Crystal record: B2Al4AsPSb4 (P3m1)

This crystal was modelled from GaAl2PSb2 (P3m1; itself made from AlSb by substitution) by replacing 50% of the P by As in an ordered pattern, then replacing Ga by B.

VASP relaxed the cell in PBE, with PBE PAW potentials (B, Al, P, As, Sb), a 520 eV cutoff, Gaussian smearing of 0.02 eV. That geometry also served for the hybrid PBEsol0 (VASP). A copy was also relaxed with the machine-learned potential PET-OMAD-S+D3(BJ).

Computing times, on virtual CPUs of a shared server
Method | k-points | One run
PBE (VASP) | 8×8×1 | not given
r2SCAN (GPAW) | 8×8×1 | 12 min on 4 CPUs
PBEsol0 (VASP) | 4×4×1 | not given
PET-OMAD-S+D3(BJ) | n/a | under 1 s on 1 CPU
One run is the wall time to compute the 12-atom cell from scratch, at fixed geometry with those k-points, plus any analysis of its bands, orbitals and charges, which differs between methods.

The formation energy's elemental references include orthorhombic P.

data_B2Al4AsPSb4
_symmetry_space_group_name_H-M 'P3m1'
_symmetry_Int_Tables_number 156
_cell_length_a 4.029
_cell_length_b 4.029
_cell_length_c 20.121
_cell_angle_alpha 90
_cell_angle_beta 90
_cell_angle_gamma 120
loop_
_atom_site_label
_atom_site_fract_x
_atom_site_fract_y
_atom_site_fract_z
Al1 0 0 0.989
Al2 0.3333 0.6667 0.6712
Al3 0 0 0.5165
Al4 0.6667 0.3333 0.3287
As1 0.6667 0.3333 0.9464
P1 0 0 0.6347
B1 0.6667 0.3333 0.8416
B2 0.3333 0.6667 0.1588
Sb1 0.3333 0.6667 0.8056
Sb2 0.6667 0.3333 0.4607
Sb3 0.3333 0.6667 0.2732
Sb4 0 0 0.1236

Band gap (eV): PBE gives 0.00, PBEsol0 gives 1.17
Formation energy (eV/atom): PBE gives 0.029, PET-OMAD-S+D3(BJ) gives 0.094
Volume per atom (Å³): PBE gives 23.57, PET-OMAD-S+D3(BJ) gives 22.05
Bulk modulus (GPa): PBE gives 66, PET-OMAD-S+D3(BJ) gives 73

It has no band gap in PBE.

At 0 K, PET-OMAD-S+D3(BJ) finds no imaginary vibration in a supercell of 48 atoms. In PBE it is unstable against its elements.